RbAg3Br6 (P1)

The starting structure is a calculated one from the Alexandria database (agm006093058).

How was it computed?
We optimised the atoms and lattice with plane-wave r2SCAN in our DFT code. For comparison we relaxed it with PBEsol (our DFT code) and the machine-learned potential PET-MAD-S 1.6.

Computing times, on virtual CPUs of a shared AMD EPYC server
Method | k-points | One run
r2SCAN (our DFT code) | 5×5×4 | 3.4 min on 1 CPU
r2SCAN (VASP) | 5×5×4 | not given
PBEsol (our DFT code) | 5×5×4 | 1.8 min on 1 CPU
LAK (VASP) | 5×5×4 | not given
TASK (GPAW) | 5×5×4 | not given
HSE06 (VASP) | 3×3×3 | not given
HISS (our DFT code) | 2×2×2 | 71 s on 1 CPU
PET-MAD-S 1.6 | n/a | under 1 s on 1 CPU
One run is the wall time to compute the 10-atom cell from scratch, at fixed geometry with those k-points, plus any analysis of its bands, orbitals and charges, which differs between methods. Semilocal runs correct the energies, forces and stresses of HISS (our DFT code) for a coarse k-mesh, and a single run's time leaves them out.

The formation energy's elemental references include the Br2 molecule.

Where are the atoms?
The crystal is triclinic (P1). Its primitive cell in JSON:
{"lattice_angstrom": [[-3.0074, -2.5362, -6.2171], [-2.3338, -6.9156, 0.0032], [-7.2941, -0.3681, 0.0786]], "species": ["Br", "Br", "Br", "Br", "Br", "Br", "Rb", "Ag", "Ag", "Ag"], "fractional": [[0.5247, 0.0016, 0.976], [0.0175, 0.4791, 0.9258], [0.4905, 0.623, 0.7776], [0.039, 0.9912, 0.4778], [0.9655, 0.5916, 0.3715], [0.5062, 0.2416, 0.3651], [0.0012, 0.0146, 0.9623], [0.7412, 0.8289, 0.6445], [0.3169, 0.5753, 0.5372], [0.2642, 0.3249, 0.1505]]}

What does the calculation predict?
Formation energy (eV/atom): r2SCAN gives −0.796, PBEsol gives −0.674, PET-MAD-S 1.6 gives −0.803
Bulk modulus (GPa): PBEsol gives 14, PET-MAD-S 1.6 gives 18
Shear modulus (GPa): PBEsol gives 5, PET-MAD-S 1.6 gives 6

What is known of its stability?
At 0 K, PBEsol finds no imaginary vibration at the zone centre.